Relaxed structures: WMoSe4

Biaxial strain was applied to a sheet of WMoSe4 in its plane. Positive strain is tensile. Only the atoms relaxed in the strained cells.

A sheet of WMoSe4, -0.5% biaxial strain in its plane, relaxed in PBEsol (Quantum ESPRESSO):
6
Lattice="3.2511 0 0 0 5.6317 0 0 0 16.3621" pbc="T T F"
Se 0 0.473 6.506
Se 1.626 3.282 6.507
Mo 0 2.351 8.181
W 1.626 5.158 8.181
Se 0 0.473 9.856
Se 1.626 3.282 9.855

A sheet of WMoSe4, +0.5% biaxial strain in its plane, relaxed in PBEsol (Quantum ESPRESSO):
6
Lattice="3.2838 0 0 0 5.6883 0 0 0 16.3621" pbc="T T F"
Se 0 0.477 6.518
Se 1.642 3.316 6.519
Mo 0 2.374 8.181
W 1.642 5.21 8.181
Se 0 0.477 9.844
Se 1.642 3.316 9.843

A sheet of WMoSe4, +1% biaxial strain in its plane, relaxed in PBEsol (Quantum ESPRESSO):
6
Lattice="3.3002 0 0 0 5.7166 0 0 0 16.3621" pbc="T T F"
Se 0 0.479 6.524
Se 1.65 3.333 6.525
Mo 0 2.386 8.181
W 1.65 5.236 8.181
Se 0 0.479 9.838
Se 1.65 3.333 9.838
